Relaxed structures: NaMg2AlS4

In NaMg2AlS4, one Al atom in 8 was replaced by Si or In. All runs used one cell of 64 atoms, in which the atoms and the lattice relaxed.

NaMg2AlS4 (I-42m), relaxed in r2SCAN+D3(BJ):
{"group": "I-42m", "cell": {"a": 5.983, "c": 9.946}, "sites": [["Al", "2b", 0, 0, 0.5], ["Mg", "4d", 0, 0.5, 0.25], ["Na", "2a", 0, 0, 0], ["S", "8i", 0.2189, 0.2189, 0.6277]]}

Si substituting for Al in NaMg2AlS4 (I-42m), 1 in 8, spin-polarized, relaxed in HSE06:
{"group": "I-42m", "cell": {"a": 11.921, "c": 20.556}, "sites": [["Al", "2b", 0, 0, 0.5], ["Al", "4c", 0, 0.5, 0], ["Al", "8i", 0.2496, 0.2496, 0.2497], ["Mg", "16j", 0.0001, 0.2499, 0.625], ["Mg", "16j", 0.0006, 0.2512, 0.8742], ["Na", "4d", 0, 0.5, 0.25], ["Na", "4e", 0, 0, 0.2501], ["Na", "8i", 0.2497, 0.2497, 0.5004], ["S", "8i", 0.1089, 0.1089, 0.4363], ["S", "8i", 0.1102, 0.1102, 0.9352], ["S", "8i", 0.1408, 0.1408, 0.1859], ["S", "8i", 0.1412, 0.1412, 0.6863], ["S", "16j", 0.1087, 0.3911, 0.0638], ["S", "16j", 0.1401, 0.3583, 0.3131], ["Si", "2a", 0, 0, 0]]}

Si substituting for Al in NaMg2AlS4 (I-42m), 1 in 8, spin-polarized, relaxed in PBEsol:
{"group": "I-42m", "cell": {"a": 12.045, "c": 19.874}, "sites": [["Al", "2b", 0, 0, 0.5], ["Al", "4c", 0, 0.5, 0], ["Al", "8i", 0.2495, 0.2495, 0.25], ["Mg", "16j", 0.0002, 0.2509, 0.1259], ["Mg", "16j", 0.0004, 0.2501, 0.6248], ["Na", "4d", 0, 0.5, 0.25], ["Na", "4e", 0, 0, 0.2521], ["Na", "8i", 0.2495, 0.2495, 0.4997], ["S", "8i", 0.1085, 0.1085, 0.9361], ["S", "8i", 0.109, 0.109, 0.4357], ["S", "8i", 0.1399, 0.1399, 0.1863], ["S", "8i", 0.1416, 0.1416, 0.6857], ["S", "16j", 0.1091, 0.3903, 0.0639], ["S", "16j", 0.1402, 0.3588, 0.3139], ["Si", "2a", 0, 0, 0]]}

Si substituting for Al in NaMg2AlS4 (I-42m), 1 in 8, spin-polarized, relaxed in r2SCAN:
{"group": "I-42m", "cell": {"a": 11.954, "c": 20.378}, "sites": [["Al", "2b", 0, 0, 0.5], ["Al", "4c", 0, 0.5, 0], ["Al", "8i", 0.2496, 0.2496, 0.2496], ["Mg", "16j", 0.0001, 0.2499, 0.625], ["Mg", "16j", 0.0006, 0.2512, 0.8742], ["Na", "4d", 0, 0.5, 0.25], ["Na", "4e", 0, 0, 0.2502], ["Na", "8i", 0.2495, 0.2495, 0.5007], ["S", "8i", 0.1091, 0.1091, 0.4363], ["S", "8i", 0.1106, 0.1106, 0.9353], ["S", "8i", 0.1406, 0.1406, 0.1859], ["S", "8i", 0.1411, 0.1411, 0.6862], ["S", "16j", 0.1088, 0.391, 0.0639], ["S", "16j", 0.14, 0.3585, 0.313], ["Si", "2a", 0, 0, 0]]}

Si substituting for Al in NaMg2AlS4 (I-42m), 1 in 8, spin-polarized, relaxed in r2SCAN+D3(BJ):
{"group": "I-42m", "cell": {"a": 11.962, "c": 19.953}, "sites": [["Al", "2b", 0, 0, 0.5], ["Al", "4c", 0, 0.5, 0], ["Al", "8i", 0.2495, 0.2495, 0.2495], ["Mg", "16j", 0, 0.25, 0.375], ["Mg", "16j", 0.0008, 0.251, 0.8743], ["Na", "4d", 0, 0.5, 0.25], ["Na", "4e", 0, 0, 0.2506], ["Na", "8i", 0.2493, 0.2493, 0.501], ["S", "8i", 0.1094, 0.1094, 0.4362], ["S", "8i", 0.1111, 0.1111, 0.9356], ["S", "8i", 0.1401, 0.1401, 0.1857], ["S", "8i", 0.1409, 0.1409, 0.686], ["S", "16j", 0.109, 0.3907, 0.064], ["S", "16j", 0.1397, 0.3588, 0.313], ["Si", "2a", 0, 0, 0]]}

In substituting for Al in NaMg2AlS4 (I-42m), 1 in 8, relaxed in HSE06:
{"group": "I-42m", "cell": {"a": 11.926, "c": 20.678}, "sites": [["Al", "2b", 0, 0, 0.5], ["Al", "4c", 0, 0.5, 0], ["Al", "8i", 0.2495, 0.2495, 0.2488], ["In", "2a", 0, 0, 0], ["Mg", "16j", 0.0003, 0.2493, 0.3747], ["Mg", "16j", 0.0014, 0.2541, 0.8726], ["Na", "4d", 0, 0.5, 0.25], ["Na", "4e", 0, 0, 0.2479], ["Na", "8i", 0.2483, 0.2483, 0.5025], ["S", "8i", 0.1089, 0.1089, 0.4365], ["S", "8i", 0.1177, 0.1177, 0.9308], ["S", "8i", 0.1405, 0.1405, 0.6865], ["S", "8i", 0.1415, 0.1415, 0.1847], ["S", "16j", 0.1079, 0.3916, 0.5644], ["S", "16j", 0.1387, 0.3571, 0.3116]]}

In substituting for Al in NaMg2AlS4 (I-42m), 1 in 8, relaxed in PBEsol:
{"group": "I-42m", "cell": {"a": 12.025, "c": 20.089}, "sites": [["Al", "2b", 0, 0, 0.5], ["Al", "4c", 0, 0.5, 0], ["Al", "8i", 0.2497, 0.2497, 0.2484], ["In", "2a", 0, 0, 0], ["Mg", "16j", 0.0006, 0.2492, 0.3747], ["Mg", "16j", 0.0017, 0.2543, 0.8725], ["Na", "4d", 0, 0.5, 0.25], ["Na", "4e", 0, 0, 0.2469], ["Na", "8i", 0.2486, 0.2486, 0.5037], ["S", "8i", 0.1096, 0.1096, 0.4366], ["S", "8i", 0.1181, 0.1181, 0.9305], ["S", "8i", 0.1398, 0.1398, 0.6862], ["S", "8i", 0.1413, 0.1413, 0.1838], ["S", "16j", 0.1079, 0.3915, 0.5649], ["S", "16j", 0.1383, 0.3573, 0.3115]]}

In substituting for Al in NaMg2AlS4 (I-42m), 1 in 8, relaxed in r2SCAN:
{"group": "I-42m", "cell": {"a": 11.957, "c": 20.51}, "sites": [["Al", "2b", 0, 0, 0.5], ["Al", "4c", 0, 0.5, 0], ["Al", "8i", 0.2495, 0.2495, 0.2486], ["In", "2a", 0, 0, 0], ["Mg", "16j", 0.0005, 0.2493, 0.3747], ["Mg", "16j", 0.0015, 0.2542, 0.8726], ["Na", "4d", 0, 0.5, 0.25], ["Na", "4e", 0, 0, 0.2477], ["Na", "8i", 0.2482, 0.2482, 0.5031], ["S", "8i", 0.1092, 0.1092, 0.4366], ["S", "8i", 0.1182, 0.1182, 0.9308], ["S", "8i", 0.1403, 0.1403, 0.6864], ["S", "8i", 0.1413, 0.1413, 0.1844], ["S", "16j", 0.1078, 0.3916, 0.5645], ["S", "16j", 0.1385, 0.3572, 0.3114]]}

In substituting for Al in NaMg2AlS4 (I-42m), 1 in 8, relaxed in r2SCAN+D3(BJ):
{"group": "I-42m", "cell": {"a": 11.961, "c": 20.107}, "sites": [["Al", "2b", 0, 0, 0.5], ["Al", "4c", 0, 0.5, 0], ["Al", "8i", 0.2495, 0.2495, 0.2482], ["In", "2a", 0, 0, 0], ["Mg", "16j", 0.0007, 0.2492, 0.3747], ["Mg", "16j", 0.0019, 0.2543, 0.8726], ["Na", "4d", 0, 0.5, 0.25], ["Na", "4e", 0, 0, 0.2473], ["Na", "8i", 0.2482, 0.2482, 0.5042], ["S", "8i", 0.1098, 0.1098, 0.4368], ["S", "8i", 0.1189, 0.1189, 0.9309], ["S", "8i", 0.1397, 0.1397, 0.6862], ["S", "8i", 0.141, 0.141, 0.1839], ["S", "16j", 0.108, 0.3915, 0.5649], ["S", "16j", 0.1381, 0.3574, 0.3112]]}
